Ti2TaS6 (C2/m)

This crystal was derived from Zr2TaS6 (C2/m) by replacing Zr by Ti.

We optimised the atoms and lattice with plane-wave r2SCAN+rVV10 in our DFT code, keeping the symmetry. We then ran the hybrid HSE06 (our DFT code) on the result. For comparison we relaxed it with rVV10 (our DFT code).

Computing times, on virtual CPUs of a shared AMD EPYC server
Method | k-points | One run
r2SCAN+rVV10 (our DFT code) | 9×9×4 | 87 s on 1 CPU
r2SCAN+rVV10 (VASP) | 9×9×4 | not given
rVV10 (our DFT code) | 9×9×4 | 42 s on 1 CPU
r2SCAN (our DFT code) | 9×9×4 | 1.9 min on 1 CPU
HSE06 (our DFT code) | 9×9×4 | 97 s on 8 CPUs
One run is the wall time to compute the 9-atom cell from scratch, at fixed geometry with those k-points, plus any analysis of its bands, orbitals and charges, which differs between methods.

The formation energy's elemental references include the S8 molecule. HSE06 tends to make a metal's bands too wide and its moments too large, so a GGA is often nearer to measurement. The density of states is a broadened average over interpolated bands, and can be 20% or more from the value at the Fermi level itself.

Property | r2SCAN+rVV10 | HSE06 | rVV10
Formation energy (eV/atom) | −1.498 | n/a | −1.357
Volume per atom (Å³) | 19.37 | n/a | 19.74
Density of states at E_F (states/eV per atom) | 0.39 | 0.29 | 0.43

It has no band gap in r2SCAN+rVV10, and the states at the Fermi level are mainly Ti d and Ta d. It has none in HSE06 either.

The crystal is monoclinic (C2/m). Its primitive cell in JSON:
{"lattice_angstrom": [[0.0, -3.3927, 0.0], [-6.5223, 1.6963, -0.2096], [2.793, 0.0, -7.787]], "species": ["S", "S", "S", "S", "S", "S", "Ti", "Ti", "Ta"], "fractional": [[0.9712, 0.9424, 0.6939], [0.0288, 0.0576, 0.3061], [0.6963, 0.3926, 0.6382], [0.3037, 0.6074, 0.3618], [0.6404, 0.2809, 0.0288], [0.3596, 0.7191, 0.9712], [0.6681, 0.3363, 0.3383], [0.3319, 0.6637, 0.6617], [0.0, 0.0, 0.0]]}